Magnetic moments of Na4BiCo3O8 (R-3m)

The starting structure is that of Li4BiNi3O8 (R-3m), with Ni replaced by Co, and Li replaced by Na.

VASP relaxed the atoms and the lattice in PBE+U, with PBE PAW potentials (O, Na_pv, Co, Bi), a 520 eV cutoff, Gaussian smearing of 0.05 eV, U = 3.32 eV on Co d and 5×5×5 k-points along the computed cell's own vectors. r2SCAN was run once at that geometry, with no U, from the same starting spins. The spins are collinear and spin–orbit coupling is left out, so no moment has an orbital part. An atom's moment is the part within a sphere round it, so the atoms' moments needn't add up to the cell's. In a test, such moments on V to Ni lay typically 0.2 to 0.4 μB from measured ordered moments. In a test, a search of spin orders like the one below ended with antiparallel spins for three in four known antiferromagnets, and with parallel ones for seven in eight ferromagnets.

Computing times, on virtual CPUs of a shared Intel Xeon server
Method | k-points | Work | Runs | Total CPU time
PBE+U (VASP) | 5×5×5 | 1 cell of 16 atoms, relaxed | 17 | 14 h
r2SCAN (VASP) | 5×5×5 | 1 cell of 16 atoms, fixed geometry | 1 | 34 min
A total includes any relaxation, mostly from another method's geometry, and further runs for band edges, spin states, other properties or references, whose cells and meshes can differ.

A machine-learned potential finds that the relaxed structure, once disturbed, distorts and gains about 6 meV per atom or more. In a metal, r2SCAN tends to overstate moments. The PBE+U formation energy is against the pure elements, each relaxed by the same method but with no U on Co. It includes the fitted corrections of Wang et al. (2021) that the Materials Project uses: −0.687 eV for each O and −1.638 eV for each Co. In a test on known compounds, such values lay typically 0.05 eV per atom from measured enthalpies, and over 0.18 in one case of ten. It doesn't show whether the crystal is stable against other compounds.

The crystal is trigonal (R-3m). Its 16-atom cell in POSCAR format:
Na4BiCo3O8
1.0
3.1529 1.8203 5.4349
-3.1529 1.8203 5.4349
0 -3.6407 5.4349
O Na Co Bi
8 4 3 1
Direct
0.2371 0.7396 0.2371
0.2371 0.2371 0.7396
0.7396 0.2371 0.2371
0.7261 0.7261 0.7261
0.2739 0.2739 0.2739
0.2604 0.7629 0.7629
0.7629 0.7629 0.2604
0.7629 0.2604 0.7629
0 0.5 0
0 0 0.5
0.5 0 0
0.5 0.5 0.5
0 0.5 0.5
0.5 0.5 0
0.5 0 0.5
0 0 0

Spin moments in μB, in the same order of atoms:
PBE+U: 0.04 0.04 0.04 −0.04 −0.04 0.04 0.04 0.04 0.00 0.00 0.00 0.00 2.56 2.56 2.56 −0.01
r2SCAN: 0.12 0.12 0.12 0.32 0.32 0.12 0.12 0.12 0.00 0.00 0.00 0.00 2.83 2.83 2.83 −0.04

Property | Method and value
Net spin moment of the 16-atom cell | PBE+U gives 8.00 μB, r2SCAN gives 10.00 μB
Formation energy | PBE+U gives −1.562 eV/atom
Volume | PBE+U gives 11.70 Å³ per atom

In PBE+U the state given has parallel spins, and no gap or one of under 0.1 eV. Its spins started with sizes of 4 μB on Co. The crystal was first relaxed from a start with parallel spins, and one other pattern of signs was then tried at that geometry. The first state is the one given. The other had antiparallel spins that don't cancel, with a net moment of 2.05 μB for this cell, and lay 13 meV per atom of Co above it. An order that wasn't tried may lie lower. The same was done from low starting moments on Co, which ended 82 meV per atom higher, with up to 1.0 μB on Co. The relaxation kept the symmetry of the atoms and their starting spins. Any distortions of under 0.02 Å were then averaged out. r2SCAN reached another spin state than PBE+U did.